Relaxed structures: Zn2SSe

The amount of As in strained Zn2SSe was varied, by putting it in place of one Se atom in cells of 36, 24 and 16 atoms. In each cell the atoms and the lattice normal to the strained plane relaxed.

As substituting for Se in Zn2SSe (P3m1), under +3% of biaxial strain in the (0001) plane, 11.1% As, spin-polarized, relaxed in PBEsol (VASP):
{"group": "R3m", "cell": {"a": 11.992, "c": 18.855}, "sites": [["As", "3a", 0, 0, 0.9313], ["S", "9b", 0.2218, 0.4436, 0.7638], ["S", "9b", 0.2218, 0.4436, 0.4278], ["S", "9b", 0.222, 0.444, 0.0956], ["Se", "3a", 0, 0, 0.2638], ["Se", "3a", 0, 0, 0.5965], ["Se", "18c", 0.0011, 0.3336, 0.5967], ["Zn", "3a", 0, 0, 0.0579], ["Zn", "3a", 0, 0, 0.3942], ["Zn", "3a", 0, 0, 0.7274], ["Zn", "9b", 0.2169, 0.1084, 0.885], ["Zn", "9b", 0.2219, 0.4438, 0.887], ["Zn", "9b", 0.2222, 0.4443, 0.2191], ["Zn", "18c", 0.0014, 0.3338, 0.7273]]}

As substituting for Se in Zn2SSe (P3m1), under +3% of biaxial strain in the (0001) plane, 16.7% As, spin-polarized, relaxed in PBEsol (VASP):
{"group": "P31m", "cell": {"a": 6.924, "c": 12.57}, "sites": [["As", "1a", 0, 0, 0.936], ["S", "3c", 0, 0.3345, 0.1907], ["S", "3c", 0, 0.3351, 0.6886], ["Se", "1a", 0, 0, 0.4383], ["Se", "2b", "1/3", "2/3", 0.4381], ["Se", "2b", "1/3", "2/3", 0.9389], ["Zn", "1a", 0, 0, 0.2427], ["Zn", "1a", 0, 0, 0.7452], ["Zn", "2b", "1/3", "2/3", 0.243], ["Zn", "2b", "1/3", "2/3", 0.7418], ["Zn", "3c", 0, 0.3258, 0.0049], ["Zn", "3c", 0, 0.3337, 0.5038]]}

As substituting for Se in Zn2SSe (P3m1), under +3% of biaxial strain in the (0001) plane, 25% As, relaxed in PBEsol (VASP):
16
Lattice="1.9968 -3.4629 -6.3109 -2.0005 3.4607 -6.3109 7.9946 0 0.0023" pbc="T T T"
S 6.001 -1.151 -10.261
S 1.989 -1.159 -10.231
Zn 1.986 1.146 -9.566
Zn 6.006 1.139 -9.563
As 4 -2.306 -7.125
Se 7.985 -2.296 -7.091
Se 1.987 1.147 -7.091
Se 6.001 1.14 -7.091
Zn 3.999 2.309 -6.281
Zn 2.033 -1.182 -6.242
Zn 5.955 -1.178 -6.216
Zn -0.007 2.351 -6.242
S 1.992 -1.159 -3.92
S 6.004 -1.15 -3.887
Zn 5.99 1.171 -3.252
Zn 2.005 1.158 -3.208
